Crystal record: IrNiSi (P42/mmc)

The starting structure is a calculated one from the Open Quantum Materials Database.

r2SCAN: meta-GGA DFT, gave the structure
HSE06: hybrid DFT, relaxed for itself

Computing times, on virtual CPUs of a shared AMD EPYC server
Method | k-points | One run
r2SCAN | 9×9×6 | 27 s on 1 CPU
r2SCAN+rVV10 | 9×9×6 | 23 s on 1 CPU
HSE06 | 7×7×5 | 55 s on 2 CPUs
PBEsol+DMFT (w2dynamics) | 12×12×8 | not given
One run is the wall time to compute the 6-atom cell from scratch, at fixed geometry with those k-points, plus any analysis of its bands, orbitals and charges, which differs between methods. DMFT's k-points and times are for primitive cells, which can have fewer atoms, and one run covers its bands and all the iterations of its loop.

The properties listed below are for a state with no moment on Ni. The plasma energy is the unscreened one, from the bands' slopes on the Fermi surface, which was sampled on a fine grid of its own, and not on the k-mesh. It is not the plasmon's energy, which is shifted by transitions between bands. Among metals that have been measured, Drude fits to optical data mostly come within 10% of such values for simple and noble metals. They are up to about 40% lower for transition metals and their compounds, and lower still for strongly correlated ones. The mean over directions is a root mean square. Spin-orbit coupling can matter with Ir: in tests on metals with 5d elements, it lowered the plasma energy by 5% typically and 17% at most. The resistivity is only the part that phonons cause in a perfect, ordered crystal, by the Boltzmann equation with harmonic phonons and no thermal expansion. In tests, half of 74 compounds measured 1.1 to 2 times r2SCAN's value, or 1.2 to 2.1 times PBEsol's, in part from their defects. A quarter measured more, carbides often several times as much, and a few about a third less than was computed. Spin-orbit coupling is left out, and can matter with Ir: in tests with Ta, W, Re, Ir and Pt, leaving it out put the resistivity 4 to 36% low. The mean over directions is the inverse of the mean conductivity, and is near a polycrystal's value. HSE06 tends to make a metal's bands too wide and its moments too large, so a GGA is often nearer to measurement.

Property | r2SCAN | HSE06
Formation energy (eV/atom) | −0.540 | −0.595
Volume per atom (Å³) | 13.54 | 13.41
Resistivity from phonons at 300 K (mean over directions), in μΩ cm | 6.17 | n/a
Drude plasma energy (mean over directions), in eV | 6.17 | n/a

It has no band gap in r2SCAN, and the states at the Fermi level are mainly Ni d and Ir d. It has none in HSE06 either. Dynamical mean-field theory (PBEsol+DMFT in w2dynamics; U = 8.5 eV and J = 0.93 eV on Ni d) describes the paramagnet at 600 K. Such results depend on U and J. The paramagnet is a Fermi liquid. It has a mass enhancement of 1.2 and no large unscreened d moment.

At 0 K, r2SCAN finds no imaginary vibration in a supercell of 192 atoms.

data_IrNiSi
_symmetry_space_group_name_H-M 'P42/mmc'
_symmetry_Int_Tables_number 131
_cell_length_a 3.801
_cell_length_b 3.801
_cell_length_c 5.622
_cell_angle_alpha 90
_cell_angle_beta 90
_cell_angle_gamma 90
loop_
_atom_site_label
_atom_site_fract_x
_atom_site_fract_y
_atom_site_fract_z
Si1 0 0.5 0
Ni1 0 0 0.25
Ir1 0.5 0.5 0.25